Tetragonal MgHgS2 from first principles

MgHgS2 was built from MgCdS2 (I41/amd) by replacing Cd by Hg.

We optimised the atoms and lattice with plane-wave r2SCAN in VASP, keeping the symmetry. For comparison we relaxed it with PBEsol (Quantum ESPRESSO) and the machine-learned potential MACE-MPA-0.

Computing times, on virtual CPUs of a shared AMD EPYC server
Method | k-points | One run
r2SCAN (VASP) | 10×10×10 | not given
PBEsol (Quantum ESPRESSO) | 10×10×10 | 3.4 min on 8 CPUs
HSE06 (VASP) | 6×6×6 | not given
MACE-MPA-0 | n/a | under 1 s on 1 CPU
One run is the wall time to compute the 8-atom cell from scratch, at fixed geometry with those k-points, plus any analysis of its bands, orbitals and charges, which differs between methods.

A machine-learned potential finds that this structure, once disturbed, distorts and gains at least 62 meV per atom. The formation energy's elemental references include the S8 molecule. The density of states is a broadened average over interpolated bands, and can be 20% or more from the value at the Fermi level itself.

The crystal is tetragonal (I41/amd). Its primitive cell in fractional coordinates:
a, b, c = 6.772, 6.772, 6.772 Å; α, β, γ = 134.07°, 134.07°, 66.98°
Mg 0.25 0.75 0.5
Mg 0.5 0.5 0
S 0.7323 0.7323 0
S 0.0177 0.5177 0.5
S 0.4823 0.9823 0.5
S 0.2677 0.2677 0
Hg 0 0 0
Hg 0.75 0.25 0.5

Property | Method and value
Formation energy (eV/atom) | r2SCAN gives −0.825, PBEsol gives −0.745, MACE-MPA-0 gives −0.664
Volume per atom (Å³) | r2SCAN gives 19.72, PBEsol gives 19.21, MACE-MPA-0 gives 20.56
Bulk modulus (GPa) | MACE-MPA-0 gives 61
Density of states at E_F (states/eV per atom) | r2SCAN gives 0.14, PBEsol gives 0.14

It has no band gap in r2SCAN.

At 0 K, MACE-MPA-0 finds it unstable, with imaginary vibration in a supercell of 64 atoms (down to 184i cm⁻¹).